Computed properties of CdHg2Mn2O5 (R3m)

This crystal was modelled from MgHg2Zn2Te5 (R3m; itself made from ZnTe by substitution) by replacing Mg by Cd, then replacing Te by O, then replacing Zn by Mn.

Our DFT code relaxed the cell in r2SCAN, with our DFT code's soft PAW datasets, plane waves to 500 eV, Gaussian smearing of 0.1 eV. That geometry also served for the hybrid HSE06 (our DFT code). A copy was also relaxed with PBEsol (VASP).

Computing times, on virtual CPUs of a shared Intel Xeon server
Method | k-points | One run
r2SCAN (our DFT code) | 10×10×10 | 4.8 min on 8 CPUs
r2SCAN (VASP) | 10×10×10 | not given
PBEsol (VASP) | 10×10×10 | not given
SCAN+rVV10 (VASP) | 10×10×10 | not given
r2SCAN+rVV10 (our DFT code) | 10×10×10 | 3.2 min on 6 CPUs
HSE06 (our DFT code) | 10×10×10 | 8.6 min on 16 CPUs
PBEsol+DMFT (w2dynamics) | 12×12×12 | not given
One run is the wall time to compute the 10-atom cell from scratch, at fixed geometry with those k-points, plus any analysis of its bands, orbitals and charges, which differs between methods. DMFT's k-points and times are for primitive cells, which can have fewer atoms, and one run covers its bands and all the iterations of its loop.

The formation energy's elemental references include antiferromagnetic fcc Mn. HSE06 tends to make a metal's bands too wide and its moments too large, so a GGA is often nearer to measurement. The density of states is a broadened average over interpolated bands, and can be 20% or more from the value at the Fermi level itself. The spins were started parallel, and another order may lie lower.

The crystal is trigonal, R3m (No. 160, hexagonal axes), with a = 3.468 Å, c = 44.072 Å. Its sites are Cd 3a (0, 0, 0.2979); Mn 3a (0, 0, 0.8992), 3a (0, 0, 0.1003); O 3a (0, 0, 0.9441), 3a (0, 0, 0.5551), 3a (0, 0, 0.1447), 3a (0, 0, 0.7562), 3a (0, 0, 0.3468); Hg 3a (0, 0, 0.5024), 3a (0, 0, 0.7034).

At 0 K, the machine-learned potential CHGNet 0.3.0 finds no imaginary vibration in a supercell of 40 atoms.

Property | Method and value
Formation energy (eV/atom) | r2SCAN gives −1.062, PBEsol gives −0.816
Spin moment per atom (μB) | r2SCAN gives 0.96, HSE06 gives 0.99, PBEsol gives 0.90
Volume per atom (Å³) | r2SCAN gives 15.30, PBEsol gives 14.96
Density of states at E_F (states/eV per atom) | r2SCAN gives 0.17, HSE06 gives 0.08, PBEsol gives 0.29

It has no band gap in r2SCAN, and the states at the Fermi level are mainly O p and Mn d. It has none in HSE06 either. The machine-learned potential CHGNet 0.3.0 disagrees on the volume per atom, giving 16.45 Å³. Dynamical mean-field theory (PBEsol+DMFT in w2dynamics; U = 6.8 eV and J = 0.76 eV on Mn d; a static U of 8 eV on O p) describes the paramagnet at 600 K. Such results depend on U and J, and a gap is typically 0.6 eV off. The paramagnet is an insulator, whose states are 42% Mn d just below the gap and 2% just above. It has a gap of about 0.3 eV and unscreened d moments of up to 4.8 μB.